Relaxed structures: IrRh2Ni5

In IrRh2Ni5, one Ir atom in 4 was replaced by Fe, Ru or In. All runs used one cell of 32 atoms, in which the atoms and the lattice relaxed.

IrRh2Ni5 (I4/mmm), spin-polarized, relaxed in PBEsol:
{"group": "I4/mmm", "cell": {"a": 5.156, "c": 7.086}, "sites": [["Ir", "2b", 0, 0, 0.5], ["Ni", "2a", 0, 0, 0], ["Ni", "8f", 0.25, 0.25, 0.25], ["Rh", "4c", 0, 0.5, 0]]}

Fe substituting for Ir in IrRh2Ni5 (I4/mmm), 1 in 4, spin-polarized, relaxed in PBEsol:
{"group": "I4/mmm", "cell": {"a": 7.242, "c": 14.253}, "sites": [["Fe", "2b", 0, 0, 0.5], ["Ir", "2a", 0, 0, 0], ["Ir", "4d", 0, 0.5, 0.25], ["Ni", "4c", 0, 0.5, 0], ["Ni", "4e", 0, 0, 0.2494], ["Ni", "16n", 0, 0.2472, 0.3755], ["Ni", "16n", 0, 0.2518, 0.1248], ["Rh", "8f", 0.25, 0.25, 0.25], ["Rh", "8h", 0.2467, 0.2467, 0.5]]}

Ru substituting for Ir in IrRh2Ni5 (I4/mmm), 1 in 4, spin-polarized, relaxed in PBEsol:
{"group": "I4/mmm", "cell": {"a": 7.274, "c": 14.206}, "sites": [["Ir", "2a", 0, 0, 0], ["Ir", "4d", 0, 0.5, 0.25], ["Ni", "4c", 0, 0.5, 0], ["Ni", "4e", 0, 0, 0.2499], ["Ni", "16n", 0, 0.2488, 0.375], ["Ni", "16n", 0, 0.2505, 0.1247], ["Rh", "8f", 0.25, 0.25, 0.25], ["Rh", "8h", 0.2484, 0.2484, 0.5], ["Ru", "2b", 0, 0, 0.5]]}

In substituting for Ir in IrRh2Ni5 (I4/mmm), 1 in 4, spin-polarized, relaxed in PBEsol:
{"group": "I4/mmm", "cell": {"a": 7.318, "c": 14.258}, "sites": [["In", "2b", 0, 0, 0.5], ["Ir", "2a", 0, 0, 0], ["Ir", "4d", 0, 0.5, 0.25], ["Ni", "4c", 0, 0.5, 0], ["Ni", "4e", 0, 0, 0.252], ["Ni", "16n", 0, 0.2495, 0.1264], ["Ni", "16n", 0, 0.2578, 0.3739], ["Rh", "8f", 0.25, 0.25, 0.25], ["Rh", "8h", 0.2455, 0.2455, 0]]}
